Relaxed structures: Mg2Hf2AsP3

Hydrostatic pressure was applied to Mg2Hf2AsP3. The atoms and the lattice relaxed at each pressure.

Mg2Hf2AsP3 (Pm), relaxed in r2SCAN+D3(BJ):
{"group": "Pm", "cell": {"a": 6.484, "b": 3.74, "c": 6.575, "beta": 109.15}, "sites": [["As", "1a", 0.2498, 0, 0.7509], ["Hf", "1a", 0.5009, 0, 0.4969], ["Hf", "1b", 0.9957, 0.5, 0.4928], ["Mg", "1a", 0.995, 0, 0.0016], ["Mg", "1b", 0.5078, 0.5, 0.0064], ["P", "1a", 0.7526, 0, 0.2561], ["P", "1b", 0.2518, 0.5, 0.2565], ["P", "1b", 0.7465, 0.5, 0.7387]]}

Mg2Hf2AsP3 (Pm), at 1.5 GPa, relaxed in r2SCAN:
{"group": "Pm", "cell": {"a": 6.488, "b": 3.742, "c": 6.582, "beta": 109.13}, "sites": [["As", "1a", 0.25, 0, 0.7508], ["Hf", "1a", 0.5009, 0, 0.4966], ["Hf", "1b", 0.9957, 0.5, 0.493], ["Mg", "1a", 0.995, 0, 0.0014], ["Mg", "1b", 0.5078, 0.5, 0.0066], ["P", "1a", 0.7528, 0, 0.2563], ["P", "1b", 0.2517, 0.5, 0.2567], ["P", "1b", 0.7462, 0.5, 0.7385]]}

Mg2Hf2AsP3 (Pm), at 1.5 GPa, relaxed in PBEsol:
{"group": "Pm", "cell": {"a": 6.422, "b": 3.698, "c": 6.553, "beta": 108.99}, "sites": [["As", "1a", 0.2501, 0, 0.7521], ["Hf", "1a", 0.5007, 0, 0.4967], ["Hf", "1b", 0.9954, 0.5, 0.4917], ["Mg", "1a", 0.9937, 0, 0.0021], ["Mg", "1b", 0.5097, 0.5, 0.0075], ["P", "1a", 0.7522, 0, 0.2561], ["P", "1b", 0.2515, 0.5, 0.2551], ["P", "1b", 0.7467, 0.5, 0.7388]]}

Mg2Hf2AsP3 (Pm), at 1.5 GPa, relaxed in r2SCAN+D3(BJ):
{"group": "Pm", "cell": {"a": 6.454, "b": 3.722, "c": 6.541, "beta": 109.15}, "sites": [["As", "1a", 0.2503, 0, 0.752], ["Hf", "1a", 0.5008, 0, 0.4967], ["Hf", "1b", 0.9958, 0.5, 0.493], ["Mg", "1a", 0.9947, 0, 0.0015], ["Mg", "1b", 0.5081, 0.5, 0.0066], ["P", "1a", 0.7524, 0, 0.2553], ["P", "1b", 0.2513, 0.5, 0.2553], ["P", "1b", 0.7467, 0.5, 0.7397]]}

Mg2Hf2AsP3 (Pm), at 1.5 GPa, relaxed in HSE06:
{"group": "Pm", "cell": {"a": 6.478, "b": 3.744, "c": 6.582, "beta": 109.16}, "sites": [["As", "1a", 0.2502, 0, 0.7517], ["Hf", "1a", 0.5005, 0, 0.4966], ["Hf", "1b", 0.9961, 0.5, 0.493], ["Mg", "1a", 0.9943, 0, 0.0014], ["Mg", "1b", 0.5084, 0.5, 0.0068], ["P", "1a", 0.7525, 0, 0.2558], ["P", "1b", 0.2514, 0.5, 0.2559], ["P", "1b", 0.7465, 0.5, 0.7388]]}

Mg2Hf2AsP3 (Pm), at 3 GPa, relaxed in r2SCAN:
{"group": "Pm", "cell": {"a": 6.458, "b": 3.724, "c": 6.547, "beta": 109.14}, "sites": [["As", "1a", 0.2503, 0, 0.7518], ["Hf", "1a", 0.5008, 0, 0.4966], ["Hf", "1b", 0.9958, 0.5, 0.493], ["Mg", "1a", 0.9947, 0, 0.0014], ["Mg", "1b", 0.5081, 0.5, 0.0066], ["P", "1a", 0.7525, 0, 0.2554], ["P", "1b", 0.2514, 0.5, 0.2555], ["P", "1b", 0.7466, 0.5, 0.7396]]}

Mg2Hf2AsP3 (Pm), at 3 GPa, relaxed in PBEsol:
{"group": "Pm", "cell": {"a": 6.392, "b": 3.681, "c": 6.518, "beta": 109.0}, "sites": [["As", "1a", 0.2503, 0, 0.753], ["Hf", "1a", 0.5007, 0, 0.4968], ["Hf", "1b", 0.9955, 0.5, 0.4916], ["Mg", "1a", 0.9935, 0, 0.0022], ["Mg", "1b", 0.5099, 0.5, 0.0074], ["P", "1a", 0.7517, 0, 0.2552], ["P", "1b", 0.2513, 0.5, 0.2539], ["P", "1b", 0.7472, 0.5, 0.7398]]}

Mg2Hf2AsP3 (Pm), at 3 GPa, relaxed in r2SCAN+D3(BJ):
{"group": "Pm", "cell": {"a": 6.425, "b": 3.704, "c": 6.507, "beta": 109.16}, "sites": [["As", "1a", 0.2506, 0, 0.7529], ["Hf", "1a", 0.5007, 0, 0.4967], ["Hf", "1b", 0.9958, 0.5, 0.4929], ["Mg", "1a", 0.9945, 0, 0.0015], ["Mg", "1b", 0.5083, 0.5, 0.0066], ["P", "1a", 0.752, 0, 0.2545], ["P", "1b", 0.251, 0.5, 0.2542], ["P", "1b", 0.747, 0.5, 0.7407]]}

Mg2Hf2AsP3 (Pm), at 3 GPa, relaxed in HSE06:
{"group": "Pm", "cell": {"a": 6.448, "b": 3.727, "c": 6.546, "beta": 109.18}, "sites": [["As", "1a", 0.2505, 0, 0.7527], ["Hf", "1a", 0.5004, 0, 0.4966], ["Hf", "1b", 0.9962, 0.5, 0.493], ["Mg", "1a", 0.9942, 0, 0.0015], ["Mg", "1b", 0.5087, 0.5, 0.0067], ["P", "1a", 0.7521, 0, 0.2549], ["P", "1b", 0.2511, 0.5, 0.2547], ["P", "1b", 0.7469, 0.5, 0.7399]]}

Mg2Hf2AsP3 (Pm), at 6 GPa, relaxed in r2SCAN:
{"group": "Pm", "cell": {"a": 6.403, "b": 3.691, "c": 6.484, "beta": 109.15}, "sites": [["As", "1a", 0.2508, 0, 0.7536], ["Hf", "1a", 0.5006, 0, 0.4966], ["Hf", "1b", 0.9959, 0.5, 0.4929], ["Mg", "1a", 0.9944, 0, 0.0015], ["Mg", "1b", 0.5085, 0.5, 0.0066], ["P", "1a", 0.7518, 0, 0.2539], ["P", "1b", 0.2508, 0.5, 0.2534], ["P", "1b", 0.7472, 0.5, 0.7414]]}

Mg2Hf2AsP3 (Pm), at 6 GPa, relaxed in PBEsol:
{"group": "Pm", "cell": {"a": 6.339, "b": 3.65, "c": 6.455, "beta": 109.02}, "sites": [["As", "1a", 0.2505, 0, 0.7548], ["Hf", "1a", 0.5006, 0, 0.4971], ["Hf", "1b", 0.9956, 0.5, 0.4913], ["Mg", "1a", 0.9932, 0, 0.0025], ["Mg", "1b", 0.5102, 0.5, 0.0071], ["P", "1a", 0.7508, 0, 0.2537], ["P", "1b", 0.2509, 0.5, 0.2518], ["P", "1b", 0.7481, 0.5, 0.7417]]}

Mg2Hf2AsP3 (Pm), at 6 GPa, relaxed in r2SCAN+D3(BJ):
{"group": "Pm", "cell": {"a": 6.373, "b": 3.673, "c": 6.444, "beta": 109.18}, "sites": [["As", "1a", 0.2509, 0, 0.7545], ["Hf", "1a", 0.5007, 0, 0.4968], ["Hf", "1b", 0.9958, 0.5, 0.4927], ["Mg", "1a", 0.9943, 0, 0.0017], ["Mg", "1b", 0.5086, 0.5, 0.0065], ["P", "1a", 0.7513, 0, 0.253], ["P", "1b", 0.2506, 0.5, 0.2523], ["P", "1b", 0.7478, 0.5, 0.7424]]}

Mg2Hf2AsP3 (Pm), at 6 GPa, relaxed in HSE06:
{"group": "Pm", "cell": {"a": 6.394, "b": 3.695, "c": 6.48, "beta": 109.21}, "sites": [["As", "1a", 0.2509, 0, 0.7544], ["Hf", "1a", 0.5003, 0, 0.4967], ["Hf", "1b", 0.9962, 0.5, 0.4929], ["Mg", "1a", 0.9938, 0, 0.0017], ["Mg", "1b", 0.5091, 0.5, 0.0066], ["P", "1a", 0.7514, 0, 0.2533], ["P", "1b", 0.2507, 0.5, 0.2525], ["P", "1b", 0.7476, 0.5, 0.7419]]}
